Relaxed structures: Pb6SnS3Se4

One point defect at a time was put into Pb6SnS3Se4: S-on-Pb antisite (site 1 of 6); Pb vacancy (site 2 of 6). The perfect cell has 28 atoms. Its lattice was held, and the atoms relaxed.

Pb6SnS3Se4 (P1), relaxed in r2SCAN:
28
Lattice="0.0004 -8.5815 -0.0003 9.3758 -2.1458 -0.0056 -3.9533 -4.2903 9.7568" pbc="T T T"
Se 6.437 -6.497 0.588
Se 6.436 -2.206 0.588
Pb 3.442 -6.402 1.5
Pb 3.442 -2.111 1.5
Se 0.506 -6.489 2.097
Se 0.505 -2.198 2.097
Pb 6.815 -8.561 2.754
Pb 6.814 -4.27 2.754
S 3.979 -8.615 3.542
S 3.979 -4.324 3.542
Pb 1.002 -8.542 4.244
Pb 1.002 -4.251 4.244
Se -1.959 -8.62 4.864
Se -1.959 -4.329 4.864
Pb 4.36 -10.681 5.613
Pb 4.36 -6.39 5.614
S 1.511 -10.812 6.315
S 1.511 -6.522 6.315
Pb -1.551 -10.71 6.979
Pb -1.551 -6.419 6.979
S 5.006 -12.908 7.628
S 5.006 -8.617 7.628
Sn 1.91 -12.749 8.265
Sn 1.91 -8.458 8.265
Se -0.856 -12.893 9.085
Se -0.856 -8.602 9.085
Pb 5.383 -10.679 9.66
Pb 5.383 -6.389 9.66

A neutral S-on-Pb antisite (site 1 of 6) in Pb6SnS3Se4 (P1), 28-atom cell, relaxed in PBEsol:
28
Lattice="-0.0024 -8.4767 0.001 9.2414 -2.1166 0.003 -3.8897 -4.2406 9.6228" pbc="T T T"
Se 5.962 -6.619 0.124
Se 6.412 -2.046 0.385
S 7.966 -6.203 0.94
Pb 3.502 -2.117 1.48
Pb 3.321 -6.339 1.577
Se 0.556 -6.584 2.237
Se 0.604 -1.978 2.156
Pb 6.913 -8.346 2.683
Pb 6.901 -4.211 2.732
S 3.959 -8.499 3.442
S 3.939 -4.178 3.43
Pb 1.063 -4.241 4.077
Pb 1.148 -8.539 4.186
Se -1.908 -8.433 4.771
Se -1.91 -4.157 4.776
Pb 4.413 -6.378 5.516
Pb 4.427 -10.564 5.558
S 1.448 -10.87 6.31
S 1.504 -6.213 6.28
Pb -1.347 -10.549 6.945
Pb -1.53 -6.368 6.954
S 4.933 -8.39 7.441
S 4.609 -12.767 7.501
Sn 2.079 -12.868 7.937
Sn 1.953 -8.435 8.072
Se -0.681 -12.68 8.898
Se -0.76 -8.449 8.923
Pb 5.415 -6.414 9.446

A neutral S-on-Pb antisite (site 1 of 6) in Pb6SnS3Se4 (P1), 28-atom cell, relaxed in r2SCAN:
28
Lattice="0.0004 -8.5815 -0.0003 9.3758 -2.1458 -0.0056 -3.9533 -4.2903 9.7568" pbc="T T T"
Se 6.011 -6.721 0.109
Se 6.485 -2.062 0.327
S 8.013 -6.341 0.913
Pb 3.55 -2.138 1.528
Pb 3.366 -6.435 1.617
Se 0.629 -1.987 2.216
Se 0.578 -6.692 2.289
Pb 7.081 -8.439 2.72
Pb 7.048 -4.289 2.771
S 3.976 -8.6 3.48
S 3.975 -4.22 3.455
Pb 1.102 -4.284 4.129
Pb 1.177 -8.644 4.228
Se 7.396 -10.706 4.839
Se 7.423 -6.352 4.796
Pb 4.533 -10.679 5.649
Pb 4.487 -6.447 5.6
S 1.441 -11.08 6.393
S 1.551 -6.248 6.418
Pb -1.29 -10.704 7.046
Pb -1.542 -6.449 7.041
S 5.073 -8.451 7.51
S 4.601 -12.922 7.6
Sn 2.094 -13.002 8.046
Sn 1.927 -8.468 8.21
Se -0.706 -12.853 9.005
Se -0.762 -8.539 9.012
Pb 5.456 -6.493 9.555

A neutral Pb vacancy (site 2 of 6) in Pb6SnS3Se4 (P1), 28-atom cell, relaxed in PBEsol:
27
Lattice="-0.0024 -8.4767 0.001 9.2414 -2.1166 0.003 -3.8897 -4.2406 9.6228" pbc="T T T"
Se 6.397 -6.201 0.402
Se 6.316 -2.295 0.408
Pb 3.432 -6.409 1.502
Pb 3.491 -2.068 1.477
Se 0.527 -6.302 2.069
Se 0.485 -2.172 2.119
Pb 6.767 -4.224 2.785
S 3.862 -4.244 3.53
S 3.775 -8.474 3.575
Pb 0.98 -4.264 4.058
Pb 0.999 -8.465 4.171
Se 7.216 -10.575 4.825
Se 7.295 -6.386 4.814
Pb 4.385 -6.394 5.44
Pb 4.335 -10.555 5.465
S 1.468 -10.375 6.422
S 1.427 -6.564 6.416
Pb -1.513 -10.58 6.795
Pb -1.387 -6.387 6.84
S 4.823 -12.735 7.603
S 4.557 -8.449 7.606
Sn 1.985 -12.679 8.19
Sn 1.981 -8.498 8.18
Se -0.88 -12.739 9
Se -0.686 -8.472 8.972
Pb 5.374 -10.631 9.518
Pb 5.35 -6.308 9.513

A neutral Pb vacancy (site 2 of 6) in Pb6SnS3Se4 (P1), 28-atom cell, relaxed in r2SCAN:
27
Lattice="0.0004 -8.5815 -0.0003 9.3758 -2.1458 -0.0056 -3.9533 -4.2903 9.7568" pbc="T T T"
Se 6.482 -6.288 0.38
Se 6.414 -2.361 0.421
Pb 3.462 -6.48 1.513
Pb 3.551 -2.097 1.459
Se 0.559 -6.388 2.09
Se 0.509 -2.23 2.153
Pb 6.877 -4.263 2.832
S 3.821 -8.577 3.642
S 3.943 -4.305 3.578
Pb 0.972 -4.326 4.044
Pb 1.021 -8.575 4.215
Se 7.311 -10.729 4.889
Se -1.97 -4.32 4.921
Pb 4.396 -10.668 5.497
Pb 4.46 -6.473 5.479
S 1.428 -6.737 6.519
S 1.502 -10.472 6.577
Pb -1.571 -10.707 6.892
Pb -1.341 -6.482 6.927
S 4.941 -12.893 7.722
S 4.555 -8.551 7.715
Sn 1.958 -12.71 8.304
Sn 1.998 -8.581 8.3
Se -0.857 -12.893 9.128
Se -0.655 -8.581 9.12
Pb 5.394 -10.755 9.621
Pb 5.358 -6.375 9.586
